Relaxed structures: SrAl2TiO6

Hydrostatic pressure was applied to SrAl2TiO6. The atoms and the lattice relaxed at each pressure.

SrAl2TiO6 (R32), unstable to distortion according to a learned potential, relaxed in PW91 (GPAW):
{"group": "R32", "cell": {"a": 5.243, "c": 13.108}, "sites": [["Al", "6c", 0, 0, 0.2564], ["O", "9d", 0, 0.4461, 0], ["O", "9e", 0, 0.6354, 0.5], ["Sr", "3a", 0, 0, 0], ["Ti", "3b", 0, 0, 0.5]]}

SrAl2TiO6 (R32), unstable to distortion according to a learned potential, relaxed in rSCAN (GPAW):
{"group": "R32", "cell": {"a": 5.195, "c": 12.957}, "sites": [["Al", "6c", 0, 0, 0.2561], ["O", "9d", 0, 0.4477, 0], ["O", "9e", 0, 0.6336, 0.5], ["Sr", "3a", 0, 0, 0], ["Ti", "3b", 0, 0, 0.5]]}

SrAl2TiO6 (R32), at 2.5 GPa, relaxed in r2SCAN (VASP):
{"group": "R32", "cell": {"a": 5.173, "c": 12.853}, "sites": [["Al", "6c", 0, 0, 0.2554], ["O", "9d", 0, 0.4489, 0], ["O", "9e", 0, 0.6306, 0.5], ["Sr", "3a", 0, 0, 0], ["Ti", "3b", 0, 0, 0.5]]}

SrAl2TiO6 (R32), at 2.5 GPa, relaxed in PBEsol (Quantum ESPRESSO):
{"group": "R32", "cell": {"a": 5.16, "c": 12.792}, "sites": [["Al", "6c", 0, 0, 0.2548], ["O", "9d", 0, 0.4464, 0], ["O", "9e", 0, 0.632, 0.5], ["Sr", "3a", 0, 0, 0], ["Ti", "3b", 0, 0, 0.5]]}

SrAl2TiO6 (R32), at 2.5 GPa, relaxed in PW91 (GPAW):
{"group": "R32", "cell": {"a": 5.221, "c": 13.01}, "sites": [["Al", "6c", 0, 0, 0.2557], ["O", "9d", 0, 0.4463, 0], ["O", "9e", 0, 0.6338, 0.5], ["Sr", "3a", 0, 0, 0], ["Ti", "3b", 0, 0, 0.5]]}

SrAl2TiO6 (R32), at 2.5 GPa, relaxed in rSCAN (GPAW):
{"group": "R32", "cell": {"a": 5.175, "c": 12.87}, "sites": [["Al", "6c", 0, 0, 0.2555], ["O", "9d", 0, 0.4479, 0], ["O", "9e", 0, 0.6323, 0.5], ["Sr", "3a", 0, 0, 0], ["Ti", "3b", 0, 0, 0.5]]}

SrAl2TiO6 (R32), at 5 GPa, relaxed in r2SCAN (VASP):
{"group": "R32", "cell": {"a": 5.155, "c": 12.775}, "sites": [["Al", "6c", 0, 0, 0.2549], ["O", "9d", 0, 0.4491, 0], ["O", "9e", 0, 0.6294, 0.5], ["Sr", "3a", 0, 0, 0], ["Ti", "3b", 0, 0, 0.5]]}

SrAl2TiO6 (R32), at 5 GPa, relaxed in PBEsol (Quantum ESPRESSO):
{"group": "R32", "cell": {"a": 5.141, "c": 12.712}, "sites": [["Al", "6c", 0, 0, 0.2543], ["O", "9d", 0, 0.4465, 0], ["O", "9e", 0, 0.6308, 0.5], ["Sr", "3a", 0, 0, 0], ["Ti", "3b", 0, 0, 0.5]]}

SrAl2TiO6 (R32), at 5 GPa, relaxed in PW91 (GPAW):
{"group": "R32", "cell": {"a": 5.2, "c": 12.92}, "sites": [["Al", "6c", 0, 0, 0.2552], ["O", "9d", 0, 0.4465, 0], ["O", "9e", 0, 0.6324, 0.5], ["Sr", "3a", 0, 0, 0], ["Ti", "3b", 0, 0, 0.5]]}

SrAl2TiO6 (R32), at 5 GPa, relaxed in rSCAN (GPAW):
{"group": "R32", "cell": {"a": 5.157, "c": 12.791}, "sites": [["Al", "6c", 0, 0, 0.255], ["O", "9d", 0, 0.4481, 0], ["O", "9e", 0, 0.631, 0.5], ["Sr", "3a", 0, 0, 0], ["Ti", "3b", 0, 0, 0.5]]}

SrAl2TiO6 (R32), at 7.5 GPa, relaxed in r2SCAN (VASP):
{"group": "R32", "cell": {"a": 5.137, "c": 12.702}, "sites": [["Al", "6c", 0, 0, 0.2545], ["O", "9d", 0, 0.4492, 0], ["O", "9e", 0, 0.6283, 0.5], ["Sr", "3a", 0, 0, 0], ["Ti", "3b", 0, 0, 0.5]]}

SrAl2TiO6 (R32), at 7.5 GPa, relaxed in PBEsol (Quantum ESPRESSO):
{"group": "R32", "cell": {"a": 5.123, "c": 12.637}, "sites": [["Al", "6c", 0, 0, 0.2539], ["O", "9d", 0, 0.4467, 0], ["O", "9e", 0, 0.6297, 0.5], ["Sr", "3a", 0, 0, 0], ["Ti", "3b", 0, 0, 0.5]]}

SrAl2TiO6 (R32), at 7.5 GPa, relaxed in PW91 (GPAW):
{"group": "R32", "cell": {"a": 5.181, "c": 12.838}, "sites": [["Al", "6c", 0, 0, 0.2547], ["O", "9d", 0, 0.4467, 0], ["O", "9e", 0, 0.6312, 0.5], ["Sr", "3a", 0, 0, 0], ["Ti", "3b", 0, 0, 0.5]]}

SrAl2TiO6 (R32), at 7.5 GPa, relaxed in rSCAN (GPAW):
{"group": "R32", "cell": {"a": 5.14, "c": 12.718}, "sites": [["Al", "6c", 0, 0, 0.2546], ["O", "9d", 0, 0.4482, 0], ["O", "9e", 0, 0.6299, 0.5], ["Sr", "3a", 0, 0, 0], ["Ti", "3b", 0, 0, 0.5]]}
